Sc4Mn3Ga16 (P4/mmm)

The starting structure is that of Dy4Co3Ga16 (P4/mmm), with Co replaced by Mn, and Dy replaced by Sc.

Method
VASP relaxed the atoms and the lattice in PBE, with PBE PAW potentials (Sc_sv, Mn_pv, Ga_d), a 520 eV cutoff, Gaussian smearing of 0.1 eV and 5×5×3 k-points along the computed cell's own vectors. The spins are collinear and spin–orbit coupling is left out, so no moment has an orbital part. An atom's moment is the part within a sphere round it, so the atoms' moments needn't add up to the cell's. In a test, such moments on V to Ni lay typically 0.2 to 0.4 μB from measured ordered moments. In a test, a search of spin orders like the one below ended with antiparallel spins for three in four known antiferromagnets, and with parallel ones for seven in eight ferromagnets.

Computing times, on virtual CPUs of a shared server
Method | k-points | Work | Runs | Total CPU time
PBE (VASP) | 5×5×3 | 1 cell of 23 atoms, relaxed | 5 | 5.8 h
A total includes any relaxation, mostly from another method's geometry, and further runs for band edges, spin states, other properties or references, whose cells and meshes can differ.

The PBE formation energy is against the pure elements, each relaxed by the same method, and has no fitted corrections. In a test on known compounds, such values lay typically 0.05 eV per atom from measured enthalpies, and over 0.18 in one case of ten. It doesn't show whether the crystal is stable against other compounds.

Results
Property | Method and value
Net spin moment of the 23-atom cell | PBE gives 5.71 μB
Formation energy | PBE gives −0.357 eV/atom
Volume | PBE gives 17.04 Å³ per atom

In PBE the state given has parallel spins, and no gap or one of under 0.1 eV. Its spins started with sizes of 4 μB on Mn. The crystal was first relaxed from a start with parallel spins, and two other patterns of signs were then tried at that geometry. The first state is the one given. The nearest other had antiparallel spins that don't cancel, with a net moment of 2.45 μB for this cell, and lay 7 meV per atom of Mn above it. So small a difference leaves the true order open. The relaxation kept the symmetry of the atoms and their starting spins. Any distortions of under 0.02 Å were then averaged out.

Structure
The crystal is tetragonal, P4/mmm (No. 123), with a = 5.932 Å, c = 11.137 Å. These and the sites are of the conventional cell, and the computed one has 23 atoms.

Element | Site | Position | Spin moment in PBE (μB)
Sc | 4i | 0, 1/2, 0.1863 | −0.07
Mn | 2e | 0, 1/2, 1/2 | 2.24
Mn | 1a | 0, 0, 0 | 1.82
Ga | 8r | 0.2517, 0.2517, 0.3736 | −0.03
Ga | 4j | 0.2821, 0.2821, 0 | −0.03
Ga | 2h | 1/2, 1/2, 0.1928 | −0.02
Ga | 2g | 0, 0, 0.2146 | −0.01